Computed properties of Nb3Ni5Sb5 (C2)

The starting structure is a calculated one from the Open Quantum Materials Database.

Our DFT code relaxed the cell in r2SCAN, with our DFT code's soft PAW datasets, plane waves to 500 eV, Gaussian smearing of 0.02 eV. That geometry also served for the hybrid HSE06 (our DFT code). A copy was also relaxed with PBEsol (our DFT code).

Computing times, on virtual CPUs of a shared AMD EPYC server
Method | k-points | One run
r2SCAN (our DFT code) | 5×5×4 | 2.5 min on 1 CPU
r2SCAN (VASP) | 5×5×4 | not given
PBEsol (our DFT code) | 5×5×4 | 1.9 min on 1 CPU
r2SCAN (our DFT code, second run) | 5×5×4 | 89 s on 1 CPU
HSE06 (our DFT code) | 3×3×2 | 75 s on 2 CPUs
HISS+SOC (our DFT code) | 3×3×2 | 5.8 min on 6 CPUs
HSE06 (VASP) | 3×3×2 | not given
One run is the wall time to compute the 13-atom cell from scratch, at fixed geometry with those k-points, plus any analysis of its bands, orbitals and charges, which differs between methods. Semilocal runs correct the energies, forces and stresses of HSE06 (our DFT code) and HISS+SOC (our DFT code) for a coarse k-mesh, and a single run's time leaves them out.

The properties listed below are for a state with no moment on Ni. Spin-orbit coupling is left out of the properties listed below, though the crystal holds Sb. The HSE06 k-mesh is coarse, which can put its gap about 0.1 eV off.

The crystal is monoclinic (C2). Its primitive cell in POSCAR format:
Nb3Ni5Sb5
1.0
6.519 -2.9726 0.006
6.519 2.9726 0.006
-6.5034 0 6.5582
Ni Nb Sb
5 3 5
Direct
0.7107 0.2893 0.5
0.3256 0.841 0.2804
0.159 0.6744 0.7196
0.9526 0.4354 0.0854
0.5646 0.0474 0.9146
0.0004 0.9996 0
0.5936 0.6079 0.7979
0.3921 0.4064 0.2021
0.5011 0.4989 0
0.0899 0.1051 0.7755
0.8949 0.9101 0.2245
0.6965 0.719 0.5927
0.281 0.3035 0.4073

At 0 K, PBEsol finds no imaginary vibration at the zone centre.

Property | r2SCAN | HSE06 | PBEsol
Band gap (eV) | 0.54 | 0.71 | 0.43
Formation energy (eV/atom) | −0.366 | n/a | −0.322
Volume per atom (Å³) | 19.57 | n/a | 19.21
Bulk modulus (GPa) | n/a | n/a | 127
Harmonic-mean electron mass (m_e) | 0.806 | n/a | 0.784
Harmonic-mean hole mass (m_e) | 0.93 | 0.76 | 0.91

In r2SCAN the gap is indirect; the conduction edge is mainly Ni d and Nb d.